PtRuAgCu5 (Pmm2)

PtRuAgCu5 was derived from PtNiAgCu5 (Pmm2; itself made from PtCu3 by substitution) by replacing Ni by Ru.

How was it computed?
Structure relaxed by PBEsol in the program VASP. Relaxed separately: the machine-learned potential PET-OMat-S.

Computing times, on virtual CPUs of a shared server
Method | k-points | One run
PBEsol (VASP) | 9×10×5 | 2.2 min on 2 CPUs
r2SCAN+rVV10 (VASP) | 9×10×5 | 6.6 min on 4 CPUs
PET-OMat-S | n/a | under 1 s on 1 CPU
One run is the wall time to compute the 8-atom cell from scratch, at fixed geometry with those k-points, plus any analysis of its bands, orbitals and charges, which differs between methods.

The cell's proportions changed by 55% as it relaxed. The density of states is a broadened average over interpolated bands, and can be 20% or more from the value at the Fermi level itself.

Where are the atoms?
The crystal is orthorhombic (Pmm2). Its primitive cell in POSCAR format:
PtRuAgCu5
1.0
0 4.3405 0
0 0 -2.7302
-8.6511 0 0
Ru Cu Ag Pt
1 5 1 1
Direct
0 0 0.0038
0 0.5 0.754
0.5 0.5 0.0118
0 0.5 0.2499
0.5 0 0.2454
0.5 0.5 0.4842
0.5 0 0.7508
0 0 0.5001

What is known of its stability?
At 0 K, PET-OMat-S finds almost no stiffness against one strain. In PBEsol it is unstable against its elements.

What does the calculation predict?
Method | Formation energy (eV/atom) | Volume per atom (Å³) | Density of states at E_F (states/eV per atom)
PBEsol | 0.120 | 12.82 | 0.55
PET-OMat-S | 0.099 | 13.38 | n/a

It has no band gap in PBEsol, and the states at the Fermi level are mainly Ru d and Cu d.